Computed properties of NaGaS2 (I4/mcm)

NaGaS2 was built from TlGaTe2 (I4/mcm) by replacing Tl by Na, then replacing Te by S.

Method
The geometry is from PBEsol (GPAW, 450 eV cutoff) under symmetry constraints. Single-point runs followed with G0W0@PBE (VASP). Values from the machine-learned potential PET-OMat-S and r2SCAN (GPAW) follow a separate relaxation.

Computing times, on virtual CPUs of a shared AMD EPYC server
Method | k-points | One run
PBEsol (GPAW) | 5×5×5 | 50 s on 2 CPUs
r2SCAN (GPAW) | 5×5×5 | 1.9 min on 2 CPUs
HSE06@PBE (GPAW) | 3×3×3 | 49 s on 2 CPUs
G0W0@PBE (VASP) | 2×2×2 | not given
PET-OMat-S | n/a | under 1 s on 1 CPU
One run is the wall time to compute the 8-atom cell from scratch, at fixed geometry with those k-points, plus any analysis of its bands, orbitals and charges, which differs between methods.

The G0W0@PBE k-mesh misses a band edge, which was reached by a step of 0.24 eV along the PBEsol bands. The formation energy's elemental references include the S8 molecule.

Structure
Tetragonal, I4/mcm (No. 140), with a = 7.182 Å, c = 6.111 Å
Ga 4b (0, 1/2, 1/4)
S 8h (0.328, 0.172, 0)
Na 4a (0, 0, 1/4)

Ga has 4 S at 2.32 Å.

Properties
Property | Method and value
Band gap (eV) | PBEsol gives 2.48, G0W0@PBE gives 4.00, r2SCAN gives 3.05
Formation energy (eV/atom) | PBEsol gives −0.949, PET-OMat-S gives −0.916
Volume per atom (Å³) | PBEsol gives 19.70, PET-OMat-S gives 20.80, r2SCAN gives 20.17
Bulk modulus (GPa) | PBEsol gives 36, PET-OMat-S gives 31
Harmonic-mean electron mass (m_e) | PBEsol gives 0.435
Harmonic-mean hole mass (m_e) | PBEsol gives 0.73
Shear modulus (GPa) | PBEsol gives 18, PET-OMat-S gives 14
Debye temperature from elasticity (K) | PBEsol gives 290, PET-OMat-S gives 252

In PBEsol the gap is indirect; the valence edge is mainly S p; the conduction edge is mainly Ga s and S p.

Stability
At 0 K, PBEsol finds no imaginary vibration at the zone centre.